Relaxed structures: Y3Se2

In Y3Se2, one Se atom in 14 was replaced by S, Cl or Te. All runs used one cell of 35 atoms, in which the atoms and the lattice relaxed.

Y3Se2 (P-3m1), relaxed in r2SCAN:
{"group": "P-3m1", "cell": {"a": 3.917, "c": 9.989}, "sites": [["Se", "2d", "1/3", "2/3", 0.1738], ["Y", "1a", 0, 0, 0], ["Y", "2d", "1/3", "2/3", 0.6419]]}

Y3Se2 (P-3m1), relaxed in PBEsol:
{"group": "P-3m1", "cell": {"a": 3.865, "c": 9.841}, "sites": [["Se", "2d", "1/3", "2/3", 0.8246], ["Y", "1a", 0, 0, 0], ["Y", "2d", "1/3", "2/3", 0.3568]]}

Y3Se2 (P-3m1), relaxed in HSE06:
{"group": "P-3m1", "cell": {"a": 3.904, "c": 9.964}, "sites": [["Se", "2d", "1/3", "2/3", 0.1738], ["Y", "1a", 0, 0, 0], ["Y", "2d", "1/3", "2/3", 0.6424]]}

S substituting for Se in Y3Se2 (P-3m1), 1 in 14, relaxed in r2SCAN:
{"group": "P3", "cell": {"a": 10.347, "c": 9.958}, "sites": [["S", "1a", 0, 0, 0.8296], ["Se", "1c", "2/3", "1/3", 0.1741], ["Se", "3d", 0.0952, 0.4737, 0.1722], ["Se", "3d", 0.1424, 0.7139, 0.8253], ["Se", "3d", 0.2376, 0.1902, 0.1737], ["Se", "3d", 0.4288, 0.1435, 0.8257], ["Y", "1a", 0, 0, 0.3595], ["Y", "1b", "1/3", "2/3", 0.9993], ["Y", "1c", "2/3", "1/3", 0.6419], ["Y", "3d", 0.0466, 0.233, 0.995], ["Y", "3d", 0.0949, 0.4753, 0.6423], ["Y", "3d", 0.1422, 0.7128, 0.3585], ["Y", "3d", 0.2294, 0.1834, 0.6471], ["Y", "3d", 0.4282, 0.143, 0.3589], ["Y", "3d", 0.4763, 0.3814, 0.9999]]}

S substituting for Se in Y3Se2 (P-3m1), 1 in 14, relaxed in PBEsol:
{"group": "P3", "cell": {"a": 10.21, "c": 9.808}, "sites": [["S", "1b", "1/3", "2/3", 0.8272], ["Se", "1a", 0, 0, 0.176], ["Se", "3d", 0.048, 0.2376, 0.8241], ["Se", "3d", 0.1432, 0.7141, 0.1751], ["Se", "3d", 0.4285, 0.1398, 0.1739], ["Se", "3d", 0.4757, 0.3803, 0.8238], ["Y", "1a", 0, 0, 0.6431], ["Y", "1b", "1/3", "2/3", 0.3579], ["Y", "1c", "2/3", "1/3", 0.9997], ["Y", "3d", 0.0484, 0.2387, 0.3578], ["Y", "3d", 0.1006, 0.4806, 0.9945], ["Y", "3d", 0.1502, 0.7126, 0.6485], ["Y", "3d", 0.2383, 0.1902, 0.0002], ["Y", "3d", 0.4284, 0.1419, 0.6434], ["Y", "3d", 0.4751, 0.379, 0.3572]]}

S substituting for Se in Y3Se2 (P-3m1), 1 in 14, relaxed in HSE06:
{"group": "P3", "cell": {"a": 10.315, "c": 9.926}, "sites": [["S", "1a", 0, 0, 0.8304], ["Se", "1b", "1/3", "2/3", 0.1734], ["Se", "3d", 0.0475, 0.2376, 0.1741], ["Se", "3d", 0.1435, 0.7145, 0.8256], ["Se", "3d", 0.4284, 0.1424, 0.8249], ["Se", "3d", 0.4738, 0.3786, 0.172], ["Y", "1a", 0, 0, 0.3595], ["Y", "1b", "1/3", "2/3", 0.6424], ["Y", "1c", "2/3", "1/3", 0.9987], ["Y", "3d", 0.0461, 0.2285, 0.648], ["Y", "3d", 0.0948, 0.476, 0.9996], ["Y", "3d", 0.1433, 0.7143, 0.3585], ["Y", "3d", 0.2332, 0.1865, 0.995], ["Y", "3d", 0.43, 0.1426, 0.3579], ["Y", "3d", 0.4751, 0.3804, 0.6429]]}

Cl substituting for Se in Y3Se2 (P-3m1), 1 in 14, relaxed in r2SCAN:
{"group": "P3", "cell": {"a": 10.325, "c": 10.022}, "sites": [["Cl", "1a", 0, 0, 0.8404], ["Se", "1b", "1/3", "2/3", 0.172], ["Se", "3d", 0.0477, 0.2372, 0.1728], ["Se", "3d", 0.142, 0.7163, 0.8257], ["Se", "3d", 0.4254, 0.142, 0.825], ["Se", "3d", 0.479, 0.3833, 0.1755], ["Y", "1a", 0, 0, 0.3611], ["Y", "1b", "1/3", "2/3", 0.6414], ["Y", "1c", "2/3", "1/3", 0.9983], ["Y", "3d", 0.0481, 0.2378, 0.6361], ["Y", "3d", 0.0946, 0.476, 0.9989], ["Y", "3d", 0.1439, 0.7148, 0.3571], ["Y", "3d", 0.2455, 0.1965, 0.0066], ["Y", "3d", 0.4265, 0.1422, 0.357], ["Y", "3d", 0.4761, 0.3814, 0.6409]]}

Cl substituting for Se in Y3Se2 (P-3m1), 1 in 14, relaxed in PBEsol:
{"group": "P3", "cell": {"a": 10.184, "c": 9.866}, "sites": [["Cl", "1c", "2/3", "1/3", 0.1658], ["Se", "1b", "1/3", "2/3", 0.8258], ["Se", "3d", 0.049, 0.8114, 0.8236], ["Se", "3d", 0.0929, 0.6173, 0.1759], ["Se", "3d", 0.2409, 0.0495, 0.1766], ["Se", "3d", 0.4768, 0.0957, 0.8251], ["Y", "1a", 0, 0, 0.0021], ["Y", "1b", "1/3", "2/3", 0.357], ["Y", "1c", "2/3", "1/3", 0.6411], ["Y", "3d", 0.0482, 0.8094, 0.3575], ["Y", "3d", 0.0956, 0.6186, 0.6434], ["Y", "3d", 0.1427, 0.4281, 0.001], ["Y", "3d", 0.2397, 0.0485, 0.6434], ["Y", "3d", 0.4234, 0.2847, 0.9951], ["Y", "3d", 0.4787, 0.0976, 0.3611]]}

Cl substituting for Se in Y3Se2 (P-3m1), 1 in 14, relaxed in HSE06:
{"group": "P3", "cell": {"a": 10.295, "c": 9.997}, "sites": [["Cl", "1a", 0, 0, 0.8435], ["Se", "1c", "2/3", "1/3", 0.1714], ["Se", "3d", 0.0957, 0.4797, 0.1762], ["Se", "3d", 0.1421, 0.7169, 0.8251], ["Se", "3d", 0.237, 0.1894, 0.1725], ["Se", "3d", 0.4256, 0.1421, 0.8255], ["Y", "1a", 0, 0, 0.3611], ["Y", "1b", "1/3", "2/3", 0.9988], ["Y", "1c", "2/3", "1/3", 0.6413], ["Y", "3d", 0.0492, 0.2467, 0.0076], ["Y", "3d", 0.095, 0.4764, 0.6411], ["Y", "3d", 0.142, 0.716, 0.356], ["Y", "3d", 0.2376, 0.1896, 0.6356], ["Y", "3d", 0.4295, 0.1446, 0.3561], ["Y", "3d", 0.4759, 0.3815, 0.9989]]}

Te substituting for Se in Y3Se2 (P-3m1), 1 in 14, relaxed in r2SCAN:
{"group": "P3", "cell": {"a": 10.415, "c": 10.014}, "sites": [["Se", "1a", 0, 0, 0.8255], ["Se", "3d", 0.0463, 0.809, 0.1716], ["Se", "3d", 0.1432, 0.4287, 0.8255], ["Se", "3d", 0.4286, 0.2833, 0.8247], ["Se", "3d", 0.4766, 0.0971, 0.1715], ["Te", "1b", "1/3", "2/3", 0.1883], ["Y", "1a", 0, 0, 0.358], ["Y", "1b", "1/3", "2/3", 0.6421], ["Y", "1c", "2/3", "1/3", 0.9979], ["Y", "3d", 0.0461, 0.8084, 0.6436], ["Y", "3d", 0.0903, 0.6179, 0.9947], ["Y", "3d", 0.1255, 0.4076, 0.364], ["Y", "3d", 0.2374, 0.0466, 0.9987], ["Y", "3d", 0.4292, 0.2875, 0.3584], ["Y", "3d", 0.477, 0.0948, 0.6433]]}

Te substituting for Se in Y3Se2 (P-3m1), 1 in 14, relaxed in PBEsol:
{"group": "P3", "cell": {"a": 10.274, "c": 9.865}, "sites": [["Se", "1a", 0, 0, 0.8245], ["Se", "3d", 0.0464, 0.8086, 0.1734], ["Se", "3d", 0.1432, 0.4286, 0.8234], ["Se", "3d", 0.4285, 0.2827, 0.8233], ["Se", "3d", 0.4767, 0.0967, 0.1734], ["Te", "1b", "1/3", "2/3", 0.1886], ["Y", "1a", 0, 0, 0.3566], ["Y", "1b", "1/3", "2/3", 0.6425], ["Y", "1c", "2/3", "1/3", 0.9983], ["Y", "3d", 0.0457, 0.8084, 0.6451], ["Y", "3d", 0.0901, 0.6178, 0.994], ["Y", "3d", 0.1257, 0.4077, 0.3631], ["Y", "3d", 0.2375, 0.0464, 0.999], ["Y", "3d", 0.4289, 0.287, 0.357], ["Y", "3d", 0.4779, 0.0951, 0.6447]]}

Te substituting for Se in Y3Se2 (P-3m1), 1 in 14, relaxed in HSE06:
{"group": "P3", "cell": {"a": 10.385, "c": 9.977}, "sites": [["Se", "1c", "2/3", "1/3", 0.1756], ["Se", "3d", 0.0951, 0.4785, 0.1759], ["Se", "3d", 0.143, 0.7124, 0.8292], ["Se", "3d", 0.2378, 0.1901, 0.1739], ["Se", "3d", 0.4291, 0.1423, 0.8283], ["Te", "1a", 0, 0, 0.81], ["Y", "1a", 0, 0, 0.3568], ["Y", "1b", "1/3", "2/3", 0.003], ["Y", "1c", "2/3", "1/3", 0.6426], ["Y", "3d", 0.0487, 0.243, 0.0055], ["Y", "3d", 0.0967, 0.4751, 0.6418], ["Y", "3d", 0.1429, 0.7156, 0.3558], ["Y", "3d", 0.2608, 0.2099, 0.6361], ["Y", "3d", 0.4278, 0.1416, 0.3556], ["Y", "3d", 0.4765, 0.3801, 0.0018]]}
